Relaxed structures: GeSi3O8

Biaxial strain was applied to GeSi3O8 in the (010) plane. Positive strain is tensile. Indices refer to the conventional cell of the ordered crystal (P2/m). On the tetragonal axes of the simpler crystal in which Si and Ge aren't told apart, (010) is of the type {001}. The atoms and the rest of the lattice relaxed, so that the only stress is the imposed one.

GeSi3O8 (P2/m), -2% biaxial strain in the (010) plane, relaxed in PBEsol:
{"group": "P2/m", "cell": {"a": 4.163, "b": 2.762, "c": 8.35, "beta": 90.26}, "sites": [["Ge", "1c", 0, 0, 0.5], ["O", "2m", 0.3027, 0, 0.852], ["O", "2m", 0.3126, 0, 0.3385], ["O", "2n", 0.1948, 0.5, 0.0958], ["O", "2n", 0.2064, 0.5, 0.6038], ["Si", "1a", 0, 0, 0], ["Si", "2n", 0.5, 0.5, 0.7568]]}

GeSi3O8 (P2/m), -1% biaxial strain in the (010) plane, relaxed in PBEsol:
{"group": "P2/m", "cell": {"a": 4.205, "b": 2.745, "c": 8.435, "beta": 90.26}, "sites": [["Ge", "1c", 0, 0, 0.5], ["O", "2m", 0.3036, 0, 0.8518], ["O", "2m", 0.3133, 0, 0.338], ["O", "2n", 0.194, 0.5, 0.0955], ["O", "2n", 0.2059, 0.5, 0.6036], ["Si", "1a", 0, 0, 0], ["Si", "2n", 0.4999, 0.5, 0.2431]]}

GeSi3O8 (P2/m), +1% biaxial strain in the (010) plane, relaxed in PBEsol:
{"group": "P2/m", "cell": {"a": 4.29, "b": 2.715, "c": 8.606, "beta": 90.26}, "sites": [["Ge", "1c", 0, 0, 0.5], ["O", "2m", 0.3057, 0, 0.8511], ["O", "2m", 0.3151, 0, 0.3369], ["O", "2n", 0.1919, 0.5, 0.0946], ["O", "2n", 0.2044, 0.5, 0.6028], ["Si", "1a", 0, 0, 0], ["Si", "2n", 0.4996, 0.5, 0.2428]]}

GeSi3O8 (P2/m), +2% biaxial strain in the (010) plane, relaxed in PBEsol:
{"group": "P2/m", "cell": {"a": 4.333, "b": 2.702, "c": 8.691, "beta": 90.26}, "sites": [["Ge", "1c", 0, 0, 0.5], ["O", "2m", 0.3069, 0, 0.8507], ["O", "2m", 0.3164, 0, 0.3361], ["O", "2n", 0.1906, 0.5, 0.094], ["O", "2n", 0.2034, 0.5, 0.6024], ["Si", "1a", 0, 0, 0], ["Si", "2n", 0.4994, 0.5, 0.2426]]}

GeSi3O8 (P2/m), +2% biaxial strain in the (010) plane, other dimensions held, relaxed in PBEsol:
{"group": "P2/m", "cell": {"a": 4.333, "b": 2.73, "c": 8.691, "beta": 90.26}, "sites": [["Ge", "1c", 0, 0, 0.5], ["O", "2m", 0.3065, 0, 0.8508], ["O", "2m", 0.317, 0, 0.3361], ["O", "2n", 0.1909, 0.5, 0.094], ["O", "2n", 0.2028, 0.5, 0.6023], ["Si", "1a", 0, 0, 0], ["Si", "2n", 0.4996, 0.5, 0.2426]]}
